Relaxed structures: BaSrGa2Al2

In BaSrGa2Al2, every Al atom was replaced by Si, Ge or Sn. Each began in the structure of BaSrGa2Al2, and the atoms and the lattice relaxed within its symmetry.

BaSrGa2Al2 (P4mm), relaxed in BEEF-vdW (VASP):
{"group": "P4mm", "cell": {"a": 4.49, "c": 8.034}, "sites": [["Al", "2c", 0, 0.5, 0.671], ["Ba", "1a", 0, 0, 0.0006], ["Ga", "1a", 0, 0, 0.469], ["Ga", "1b", 0.5, 0.5, 0.8703], ["Sr", "1b", 0.5, 0.5, 0.361]]}

BaSrGa2Al2 (P4mm), relaxed in LDA (GPAW):
{"group": "P4mm", "cell": {"a": 4.379, "c": 7.791}, "sites": [["Al", "2c", 0, 0.5, 0.671], ["Ba", "1a", 0, 0, 0.0062], ["Ga", "1a", 0, 0, 0.4678], ["Ga", "1b", 0.5, 0.5, 0.873], ["Sr", "1b", 0.5, 0.5, 0.3539]]}

BaSrGa2Al2 (P4mm), relaxed in HISS (our DFT code):
{"group": "P4mm", "cell": {"a": 4.438, "c": 8.06}, "sites": [["Al", "2c", 0, 0.5, 0.6712], ["Ba", "1a", 0, 0, 0.0013], ["Ga", "1a", 0, 0, 0.4744], ["Ga", "1b", 0.5, 0.5, 0.8654], ["Sr", "1b", 0.5, 0.5, 0.3597]]}

BaSrGa2Si2 (P4mm), relaxed in PBEsol (our DFT code):
{"group": "P4mm", "cell": {"a": 4.566, "c": 7.314}, "sites": [["Ba", "1a", 0, 0, 0.987], ["Ga", "1a", 0, 0, 0.4888], ["Ga", "1b", 0.5, 0.5, 0.8538], ["Si", "2c", 0, 0.5, 0.6706], ["Sr", "1b", 0.5, 0.5, 0.3722]]}

BaSrGa2Si2 (P4mm), relaxed in LDA (GPAW):
{"group": "P4mm", "cell": {"a": 4.528, "c": 7.255}, "sites": [["Ba", "1a", 0, 0, 0.9905], ["Ga", "1a", 0, 0, 0.4838], ["Ga", "1b", 0.5, 0.5, 0.8584], ["Si", "2c", 0, 0.5, 0.6703], ["Sr", "1b", 0.5, 0.5, 0.3698]]}

BaSrGa2Si2 (P4mm), relaxed in r2SCAN+SOC (our DFT code):
{"group": "P4mm", "cell": {"a": 4.629, "c": 7.411}, "sites": [["Ba", "1a", 0, 0, 0.9861], ["Ga", "1a", 0, 0, 0.4911], ["Ga", "1b", 0.5, 0.5, 0.8498], ["Si", "2c", 0, 0.5, 0.67], ["Sr", "1b", 0.5, 0.5, 0.376]]}

BaSrGa2Si2 (P4mm), relaxed in HSE06 (our DFT code):
{"group": "P4mm", "cell": {"a": 4.634, "c": 7.409}, "sites": [["Ba", "1a", 0, 0, 0.984], ["Ga", "1a", 0, 0, 0.4898], ["Ga", "1b", 0.5, 0.5, 0.8513], ["Si", "2c", 0, 0.5, 0.6707], ["Sr", "1b", 0.5, 0.5, 0.3764]]}

BaSrGa2Si2 (P4mm), relaxed in HISS (our DFT code):
{"group": "P4mm", "cell": {"a": 4.612, "c": 7.409}, "sites": [["Ba", "1a", 0, 0, 0.9842], ["Ga", "1a", 0, 0, 0.4906], ["Ga", "1b", 0.5, 0.5, 0.8502], ["Si", "2c", 0, 0.5, 0.6707], ["Sr", "1b", 0.5, 0.5, 0.3767]]}

BaSrGa2Ge2 (P4mm), relaxed in PBEsol (our DFT code):
{"group": "P4mm", "cell": {"a": 4.665, "c": 7.302}, "sites": [["Ba", "1a", 0, 0, 0.9867], ["Ga", "1a", 0, 0, 0.4766], ["Ga", "1b", 0.5, 0.5, 0.8677], ["Ge", "2c", 0, 0.5, 0.6704], ["Sr", "1b", 0.5, 0.5, 0.3713]]}

BaSrGa2Ge2 (P4mm), relaxed in LDA (GPAW):
{"group": "P4mm", "cell": {"a": 4.623, "c": 7.221}, "sites": [["Ba", "1a", 0, 0, 0.9888], ["Ga", "1a", 0, 0, 0.4749], ["Ga", "1b", 0.5, 0.5, 0.8692], ["Ge", "2c", 0, 0.5, 0.6699], ["Sr", "1b", 0.5, 0.5, 0.3702]]}

BaSrGa2Ge2 (P4mm), relaxed in r2SCAN+SOC (our DFT code):
{"group": "P4mm", "cell": {"a": 4.733, "c": 7.368}, "sites": [["Ba", "1a", 0, 0, 0.9849], ["Ga", "1a", 0, 0, 0.4795], ["Ga", "1b", 0.5, 0.5, 0.8629], ["Ge", "2c", 0, 0.5, 0.6697], ["Sr", "1b", 0.5, 0.5, 0.3762]]}

BaSrGa2Ge2 (P4mm), relaxed in HSE06 (our DFT code):
{"group": "P4mm", "cell": {"a": 4.752, "c": 7.366}, "sites": [["Ba", "1a", 0, 0, 0.9831], ["Ga", "1a", 0, 0, 0.4801], ["Ga", "1b", 0.5, 0.5, 0.8624], ["Ge", "2c", 0, 0.5, 0.6704], ["Sr", "1b", 0.5, 0.5, 0.3766]]}

BaSrGa2Ge2 (P4mm), relaxed in HISS (our DFT code):
{"group": "P4mm", "cell": {"a": 4.731, "c": 7.358}, "sites": [["Ba", "1a", 0, 0, 0.9831], ["Ga", "1a", 0, 0, 0.4811], ["Ga", "1b", 0.5, 0.5, 0.861], ["Ge", "2c", 0, 0.5, 0.6704], ["Sr", "1b", 0.5, 0.5, 0.3771]]}

BaSrGa2Sn2 (P4mm), relaxed in PBEsol (our DFT code):
{"group": "P4mm", "cell": {"a": 4.825, "c": 7.641}, "sites": [["Ba", "1a", 0, 0, 0.9989], ["Ga", "1a", 0, 0, 0.4523], ["Ga", "1b", 0.5, 0.5, 0.8956], ["Sn", "2c", 0, 0.5, 0.6713], ["Sr", "1b", 0.5, 0.5, 0.3536]]}

BaSrGa2Sn2 (P4mm), relaxed in BEEF-vdW (VASP):
{"group": "P4mm", "cell": {"a": 4.971, "c": 7.814}, "sites": [["Ba", "1a", 0, 0, 0.9947], ["Ga", "1a", 0, 0, 0.4478], ["Ga", "1b", 0.5, 0.5, 0.9012], ["Sn", "2c", 0, 0.5, 0.6708], ["Sr", "1b", 0.5, 0.5, 0.3577]]}

BaSrGa2Sn2 (P4mm), relaxed in LDA (GPAW):
{"group": "P4mm", "cell": {"a": 4.749, "c": 7.591}, "sites": [["Ba", "1a", 0, 0, 0.0017], ["Ga", "1a", 0, 0, 0.4498], ["Ga", "1b", 0.5, 0.5, 0.897], ["Sn", "2c", 0, 0.5, 0.6712], ["Sr", "1b", 0.5, 0.5, 0.3522]]}

BaSrGa2Sn2 (P4mm), relaxed in r2SCAN+SOC (our DFT code):
{"group": "P4mm", "cell": {"a": 4.943, "c": 7.599}, "sites": [["Ba", "1a", 0, 0, 0.9961], ["Ga", "1a", 0, 0, 0.4588], ["Ga", "1b", 0.5, 0.5, 0.8881], ["Sn", "2c", 0, 0.5, 0.6704], ["Sr", "1b", 0.5, 0.5, 0.3592]]}

BaSrGa2Sn2 (P4mm), relaxed in HSE06 (our DFT code):
{"group": "P4mm", "cell": {"a": 4.955, "c": 7.64}, "sites": [["Ba", "1a", 0, 0, 0.9948], ["Ga", "1a", 0, 0, 0.4599], ["Ga", "1b", 0.5, 0.5, 0.8859], ["Sn", "2c", 0, 0.5, 0.6712], ["Sr", "1b", 0.5, 0.5, 0.3599]]}

BaSrGa2Sn2 (P4mm), relaxed in HISS (our DFT code):
{"group": "P4mm", "cell": {"a": 4.945, "c": 7.612}, "sites": [["Ba", "1a", 0, 0, 0.9945], ["Ga", "1a", 0, 0, 0.4616], ["Ga", "1b", 0.5, 0.5, 0.8842], ["Sn", "2c", 0, 0.5, 0.6712], ["Sr", "1b", 0.5, 0.5, 0.3604]]}

BaSrGa2Sn2 (P4mm), held on the lattice of BaSrGa2Al2, relaxed in r2SCAN (our DFT code):
{"group": "P4mm", "cell": {"a": 4.445, "c": 8.039}, "sites": [["Ba", "1a", 0, 0, 0.0189], ["Ga", "1a", 0, 0, 0.4374], ["Ga", "1b", 0.5, 0.5, 0.8995], ["Sn", "2c", 0, 0.5, 0.6722], ["Sr", "1b", 0.5, 0.5, 0.3429]]}

BaSrGa2Sn2 (P4mm), held on the lattice of BaSrGa2Al2, relaxed in PBEsol (our DFT code):
{"group": "P4mm", "cell": {"a": 4.415, "c": 7.867}, "sites": [["Ba", "1a", 0, 0, 0.0178], ["Ga", "1a", 0, 0, 0.4343], ["Ga", "1b", 0.5, 0.5, 0.9073], ["Sn", "2c", 0, 0.5, 0.6723], ["Sr", "1b", 0.5, 0.5, 0.3389]]}

BaSrGa2Sn2 (P4mm), held on the lattice of BaSrGa2Al2, relaxed in LDA (GPAW):
{"group": "P4mm", "cell": {"a": 4.378, "c": 7.793}, "sites": [["Ba", "1a", 0, 0, 0.0188], ["Ga", "1a", 0, 0, 0.4335], ["Ga", "1b", 0.5, 0.5, 0.9084], ["Sn", "2c", 0, 0.5, 0.672], ["Sr", "1b", 0.5, 0.5, 0.3383]]}

BaSrGa2Sn2 (P4mm), held on the lattice of BaSrGa2Al2, relaxed in r2SCAN+SOC (our DFT code):
{"group": "P4mm", "cell": {"a": 4.444, "c": 8.034}, "sites": [["Ba", "1a", 0, 0, 0.0188], ["Ga", "1a", 0, 0, 0.4375], ["Ga", "1b", 0.5, 0.5, 0.8996], ["Sn", "2c", 0, 0.5, 0.6722], ["Sr", "1b", 0.5, 0.5, 0.3426]]}

BaSrGa2Sn2 (P4mm), held on the lattice of BaSrGa2Al2, relaxed in HSE06 (our DFT code):
{"group": "P4mm", "cell": {"a": 4.455, "c": 8.07}, "sites": [["Ba", "1a", 0, 0, 0.018], ["Ga", "1a", 0, 0, 0.4365], ["Ga", "1b", 0.5, 0.5, 0.9018], ["Sn", "2c", 0, 0.5, 0.6724], ["Sr", "1b", 0.5, 0.5, 0.3418]]}

BaSrGa2Sn2 (P4mm), held on the lattice of BaSrGa2Al2, relaxed in HISS (our DFT code):
{"group": "P4mm", "cell": {"a": 4.438, "c": 8.061}, "sites": [["Ba", "1a", 0, 0, 0.0182], ["Ga", "1a", 0, 0, 0.4393], ["Ga", "1b", 0.5, 0.5, 0.898], ["Sn", "2c", 0, 0.5, 0.6724], ["Sr", "1b", 0.5, 0.5, 0.3428]]}
